Relaxed structures from a DFT study of interstitial Ar in Si (Fd-3m)

They can include metastable forms and reference structures, such as a clean host or a free molecule. Learned potentials proposed many of the starting structures, and made any amorphous part.

A periodic cell (ArSi54), relaxed in r2SCAN with forces of up to 0.11 eV/Å left:
55
Lattice="8.1665 -8.1665 0 8.1665 0 8.1665 0 -8.1665 8.1665" pbc="T T T"
Si 7.483 -6.126 2.041
Si 4.763 -3.406 2.04
Si 1.989 -0.734 1.984
Si 8.847 -10.209 3.418
Si 6.124 -7.487 3.404
Si 3.402 -4.764 3.404
Si 7.483 -8.845 4.761
Si 4.763 -6.126 4.757
Si 10.132 -6.13 4.76
Si 2.044 -3.407 4.762
Si 7.483 -3.405 4.762
Si 4.761 -0.758 4.76
Si 8.866 -12.925 6.138
Si 6.131 -10.19 6.136
Si 11.561 -10.226 6.136
Si 3.404 -7.486 6.124
Si 8.828 -7.494 6.135
Si 6.123 -4.766 6.124
Si 7.485 -11.57 7.483
Si 4.764 -8.844 7.477
Si 10.206 -8.848 7.484
Si 2.045 -6.127 7.477
Si 7.483 -6.125 7.477
Si 4.763 -3.406 7.476
Si 10.156 -3.349 7.536
Si 7.541 -0.733 7.536
Si 12.93 -6.126 7.554
Si 11.561 -12.924 8.824
Si 14.28 -10.21 8.848
Si 6.13 -7.493 8.825
Si 8.845 -4.776 8.85
Si 8.848 -15.641 8.852
Si 6.13 -12.926 8.867
Si 3.415 -10.207 8.85
Si 8.846 -10.21 8.856
Si 11.564 -7.494 8.866
Si 4.763 -6.125 10.121
Si 10.211 -11.574 10.21
Si 7.482 -8.844 10.208
Si 12.931 -8.846 10.206
Si 10.211 -6.125 10.206
Si 7.539 -3.349 10.15
Si 11.477 -15.746 11.476
Si 14.384 -12.839 11.475
Si 8.824 -12.925 11.57
Si 6.131 -10.231 11.567
Si 11.562 -10.187 11.568
Si 8.867 -7.492 11.568
Ar 12.93 -14.293 12.934
Si 12.934 -11.492 12.926
Si 10.209 -8.844 12.926
Si 7.564 -6.121 12.926
Si 8.847 -10.208 14.285
Si 14.386 -15.745 14.384
Si 11.477 -12.837 14.383

A periodic cell (ArSi54), relaxed in r2SCAN:
55
Lattice="8.1665 -8.1665 0 8.1665 0 8.1665 0 -8.1665 8.1665" pbc="T T T"
Si 7.5 -6.121 2.008
Si 4.766 -3.44 2.041
Si 2.045 -0.717 2.032
Si 8.864 -10.244 3.412
Si 6.227 -7.425 3.431
Si 3.427 -4.802 3.429
Si 10.189 -6.152 4.707
Si 7.531 -3.399 4.749
Si 7.515 -8.862 4.754
Si 4.823 -6.116 4.792
Si 2.043 -3.449 4.767
Si 4.762 -0.719 4.762
Si 6.011 -10.194 6.01
Si 8.838 -12.986 6.114
Si 11.561 -10.241 6.131
Si 8.861 -7.498 6.132
Si 6.171 -4.735 6.151
Si 3.483 -7.393 6.253
Si 7.328 -11.673 7.325
Si 4.781 -8.857 7.502
Si 10.185 -8.899 7.491
Si 12.908 -6.233 7.507
Si 2.045 -6.112 7.508
Si 7.503 -6.138 7.491
Si 4.766 -3.404 7.503
Si 10.228 -3.448 7.511
Si 7.517 -0.721 7.494
Si 8.556 -10.214 8.611
Si 6.082 -12.983 8.84
Si 11.536 -12.92 8.832
Si 8.866 -15.675 8.853
Si 3.421 -10.236 8.857
Si 14.328 -10.244 8.884
Si 11.584 -7.588 8.919
Si 6.127 -7.476 8.866
Si 8.878 -4.819 8.879
Si 9.316 -12.324 9.338
Si 7.47 -8.861 10.201
Si 10.239 -6.181 10.243
Si 4.717 -6.133 10.181
Si 7.511 -3.454 10.225
Si 13.117 -8.8 10.273
Ar 10.459 -10.254 10.639
Si 8.812 -12.958 11.544
Si 14.323 -13.029 11.549
Si 11.574 -15.691 11.563
Si 6.127 -10.237 11.569
Si 8.912 -7.569 11.611
Si 12.303 -9.725 12.277
Si 12.911 -11.789 12.926
Si 7.507 -6.213 12.921
Si 10.325 -8.746 13.138
Si 14.301 -15.716 14.304
Si 11.53 -13.036 14.335
Si 8.909 -10.235 14.308

A periodic cell (ArSi54), relaxed in r2SCAN with forces of up to 0.11 eV/Å left:
55
Lattice="8.1665 -8.1665 0 8.1665 0 8.1665 0 -8.1665 8.1665" pbc="T T T"
Si 2.103 -0.615 1.968
Si 7.447 -6.14 2.063
Si 4.774 -3.456 2.071
Si 9.021 -10.283 3.221
Si 6.137 -7.561 3.418
Si 3.422 -4.853 3.423
Si 7.675 -8.965 4.524
Si 2.084 -3.447 4.725
Si 4.763 -6.207 4.818
Si 10.181 -6.144 4.772
Si 7.459 -3.438 4.778
Si 4.757 -0.688 4.769
Si 6.92 -11.117 5.273
Si 8.81 -12.889 6.094
Si 11.563 -10.234 6.116
Si 8.82 -7.577 6.08
Si 3.213 -7.376 6.215
Si 6.098 -4.798 6.152
Ar 5.684 -9.034 6.459
Si 7.489 -11.582 7.498
Si 10.197 -8.877 7.473
Si 7.442 -6.209 7.466
Si 12.925 -6.138 7.477
Si 1.939 -5.994 7.54
Si 10.171 -3.458 7.457
Si 4.744 -3.416 7.493
Si 7.466 -0.689 7.497
Si 4.165 -8.362 8.121
Si 8.81 -15.632 8.847
Si 6.12 -12.947 8.837
Si 8.806 -10.193 8.849
Si 14.283 -10.233 8.849
Si 11.562 -7.511 8.837
Si 8.832 -4.851 8.823
Si 11.54 -12.884 8.903
Si 3.372 -10.342 8.871
Si 6.084 -7.382 9.026
Si 7.516 -3.438 10.135
Si 10.164 -11.523 10.239
Si 7.447 -8.864 10.232
Si 12.916 -8.869 10.203
Si 10.195 -6.186 10.216
Si 4.766 -5.985 10.313
Si 11.586 -15.627 11.591
Si 8.827 -12.943 11.577
Si 14.376 -12.876 11.635
Si 6.105 -10.232 11.593
Si 11.544 -10.179 11.604
Si 8.829 -7.536 11.605
Si 12.886 -11.575 12.876
Si 7.505 -6.154 12.931
Si 10.182 -8.866 12.984
Si 14.295 -15.664 14.293
Si 11.582 -12.94 14.273
Si 8.808 -10.234 14.313

A periodic cell (ArSi128), relaxed in r2SCAN:
129
Lattice="10.8887 -10.8887 0 10.8887 0 10.8887 0 -10.8887 10.8887" pbc="T T T"
Si 4.766 -3.403 2.042
Si 2.041 -0.678 2.043
Si 10.215 -8.85 2.052
Si 7.483 -6.118 2.053
Si 11.573 -12.934 3.4
Si 8.849 -10.209 3.408
Si 6.124 -7.484 3.409
Si 3.399 -4.76 3.4
Si 4.694 -0.75 4.694
Si 10.212 -11.572 4.76
Si 7.486 -8.847 4.766
Si 12.918 -8.848 4.756
Si 4.76 -6.121 4.761
Si 10.208 -6.125 4.765
Si 2.042 -3.403 4.768
Si 7.484 -3.414 4.756
Si 11.585 -15.637 6.13
Si 8.849 -12.925 6.123
Si 14.275 -12.946 6.13
Si 6.125 -10.207 6.126
Si 11.564 -10.209 6.123
Si 3.408 -7.484 6.123
Si 8.847 -7.486 6.126
Si 6.124 -4.768 6.123
Si 10.214 -14.279 7.485
Si 7.487 -11.569 7.486
Si 12.918 -11.575 7.485
Si 4.764 -8.847 7.487
Si 10.208 -8.847 7.486
Si 15.558 -8.846 7.486
Si 2.054 -6.118 7.485
Si 7.486 -6.125 7.486
Si 12.921 -6.119 7.487
Si 4.758 -3.415 7.484
Si 10.214 -3.412 7.487
Si 7.487 -0.775 7.485
Si 14.292 -15.652 8.849
Si 6.124 -12.926 8.848
Si 11.569 -12.93 8.849
Si 3.407 -10.209 8.848
Si 8.846 -10.206 8.847
Si 6.126 -7.487 8.847
Si 11.565 -7.483 8.847
Si 8.849 -4.768 8.847
Si 11.601 -18.363 8.855
Si 8.858 -15.62 8.856
Si 17.003 -12.963 8.856
Si 14.259 -10.219 8.857
Si 10.205 -17.017 10.206
Si 7.485 -14.281 10.213
Si 12.931 -14.291 10.21
Si 4.761 -11.572 10.211
Si 10.207 -11.567 10.207
Si 15.657 -11.565 10.206
Si 2.051 -8.848 10.212
Si 7.486 -8.847 10.209
Si 12.919 -8.846 10.213
Si 4.765 -6.126 10.207
Si 10.211 -6.122 10.211
Si 7.487 -3.413 10.213
Si 12.931 -3.402 10.208
Si 18.375 -8.847 10.305
Si 15.582 -6.055 10.278
Si 10.278 -0.751 10.278
Si 11.586 -21.093 11.585
Si 8.857 -18.364 11.604
Si 14.292 -18.374 11.568
Si 11.567 -15.654 11.568
Si 17.013 -15.652 11.568
Si 6.129 -15.635 11.584
Si 3.401 -12.932 11.572
Si 8.848 -12.93 11.567
Si 14.294 -12.927 11.567
Si 19.731 -12.947 11.586
Si 6.123 -10.21 11.565
Si 11.569 -10.209 11.568
Si 17.003 -10.217 11.604
Si 8.848 -7.484 11.565
Si 14.274 -7.491 11.585
Si 11.571 -4.762 11.572
Si 12.931 -17.013 12.93
Si 10.208 -14.29 12.93
Si 15.652 -14.292 12.93
Si 7.486 -11.575 12.919
Si 12.93 -11.57 12.93
Si 18.377 -11.575 12.941
Si 4.759 -8.847 12.92
Si 10.213 -8.847 12.919
Si 15.647 -8.844 12.943
Si 7.486 -6.12 12.92
Si 12.931 -6.128 12.93
Si 10.206 -3.403 12.931
Si 14.276 -21.091 14.274
Si 11.569 -18.373 14.29
Si 17.003 -18.364 14.261
Si 8.848 -15.653 14.291
Si 14.292 -15.652 14.293
Si 19.73 -15.636 14.275
Si 6.129 -12.946 14.274
Si 11.568 -12.929 14.294
Si 17.012 -12.929 14.29
Si 8.858 -10.219 14.26
Si 14.292 -10.209 14.291
Si 11.585 -7.491 14.274
Si 18.376 -14.279 15.646
Si 7.487 -8.848 15.56
Si 12.943 -8.845 15.646
Si 10.278 -6.055 15.582
Si 15.654 -17.014 15.655
Si 12.93 -14.291 15.654
Si 10.206 -11.567 15.656
Si 15.654 -11.568 15.654
Si 16.91 -21.2 16.91
Si 19.839 -18.271 16.911
Si 14.258 -18.365 17.001
Si 11.569 -15.653 17.013
Si 17.004 -15.619 17.002
Si 8.857 -12.964 17.002
Si 14.293 -12.929 17.014
Si 11.603 -10.218 17.002
Ar 18.375 -19.736 18.377
Si 18.374 -16.919 18.375
Si 15.647 -14.281 18.376
Si 12.941 -11.575 18.376
Si 10.303 -8.848 18.374
Si 14.274 -15.635 19.731
Si 11.586 -12.947 19.732
Si 19.84 -21.201 19.84
Si 16.91 -18.271 19.84

A periodic cell (ArSi54), relaxed in HSE06:
55
Lattice="8.1665 -8.1665 0 8.1665 0 8.1665 0 -8.1665 8.1665" pbc="T T T"
Si 7.483 -6.126 2.041
Si 4.763 -3.406 2.04
Si 1.989 -0.734 1.984
Si 8.847 -10.209 3.418
Si 6.124 -7.487 3.404
Si 3.402 -4.764 3.404
Si 7.483 -8.845 4.761
Si 4.763 -6.126 4.757
Si 10.132 -6.13 4.76
Si 2.044 -3.407 4.762
Si 7.483 -3.405 4.762
Si 4.761 -0.758 4.76
Si 8.866 -12.925 6.138
Si 6.131 -10.19 6.136
Si 11.561 -10.226 6.136
Si 3.404 -7.486 6.124
Si 8.828 -7.494 6.135
Si 6.123 -4.766 6.124
Si 7.485 -11.57 7.483
Si 4.764 -8.844 7.477
Si 10.206 -8.848 7.484
Si 2.045 -6.127 7.477
Si 7.483 -6.125 7.477
Si 4.763 -3.406 7.476
Si 10.156 -3.349 7.536
Si 7.541 -0.733 7.536
Si 12.93 -6.126 7.554
Si 11.561 -12.924 8.824
Si 14.28 -10.21 8.848
Si 6.13 -7.493 8.825
Si 8.845 -4.776 8.85
Si 8.848 -15.641 8.852
Si 6.13 -12.926 8.867
Si 3.415 -10.207 8.85
Si 8.846 -10.21 8.856
Si 11.564 -7.494 8.866
Si 4.763 -6.125 10.121
Si 10.211 -11.574 10.21
Si 7.482 -8.844 10.208
Si 12.931 -8.846 10.206
Si 10.211 -6.125 10.206
Si 7.539 -3.349 10.15
Si 11.477 -15.746 11.476
Si 14.384 -12.839 11.475
Si 8.824 -12.925 11.57
Si 6.131 -10.231 11.567
Si 11.562 -10.187 11.568
Si 8.867 -7.492 11.568
Ar 12.93 -14.293 12.934
Si 12.934 -11.492 12.926
Si 10.209 -8.844 12.926
Si 7.564 -6.121 12.926
Si 8.847 -10.208 14.285
Si 14.386 -15.745 14.384
Si 11.477 -12.837 14.383

A periodic cell (ArSi54), relaxed in DD-RSH-CAM:
55
Lattice="8.1665 -8.1665 0 8.1665 0 8.1665 0 -8.1665 8.1665" pbc="T T T"
Si 7.483 -6.126 2.041
Si 4.763 -3.406 2.04
Si 1.989 -0.734 1.984
Si 8.847 -10.209 3.418
Si 6.124 -7.487 3.404
Si 3.402 -4.764 3.404
Si 7.483 -8.845 4.761
Si 4.763 -6.126 4.757
Si 10.132 -6.13 4.76
Si 2.044 -3.407 4.762
Si 7.483 -3.405 4.762
Si 4.761 -0.758 4.76
Si 8.866 -12.925 6.138
Si 6.131 -10.19 6.136
Si 11.561 -10.226 6.136
Si 3.404 -7.486 6.124
Si 8.828 -7.494 6.135
Si 6.123 -4.766 6.124
Si 7.485 -11.57 7.483
Si 4.764 -8.844 7.477
Si 10.206 -8.848 7.484
Si 2.045 -6.127 7.477
Si 7.483 -6.125 7.477
Si 4.763 -3.406 7.476
Si 10.156 -3.349 7.536
Si 7.541 -0.733 7.536
Si 12.93 -6.126 7.554
Si 11.561 -12.924 8.824
Si 14.28 -10.21 8.848
Si 6.13 -7.493 8.825
Si 8.845 -4.776 8.85
Si 8.848 -15.641 8.852
Si 6.13 -12.926 8.867
Si 3.415 -10.207 8.85
Si 8.846 -10.21 8.856
Si 11.564 -7.494 8.866
Si 4.763 -6.125 10.121
Si 10.211 -11.574 10.21
Si 7.482 -8.844 10.208
Si 12.931 -8.846 10.206
Si 10.211 -6.125 10.206
Si 7.539 -3.349 10.15
Si 11.477 -15.746 11.476
Si 14.384 -12.839 11.475
Si 8.824 -12.925 11.57
Si 6.131 -10.231 11.567
Si 11.562 -10.187 11.568
Si 8.867 -7.492 11.568
Ar 12.93 -14.293 12.934
Si 12.934 -11.492 12.926
Si 10.209 -8.844 12.926
Si 7.564 -6.121 12.926
Si 8.847 -10.208 14.285
Si 14.386 -15.745 14.384
Si 11.477 -12.837 14.383
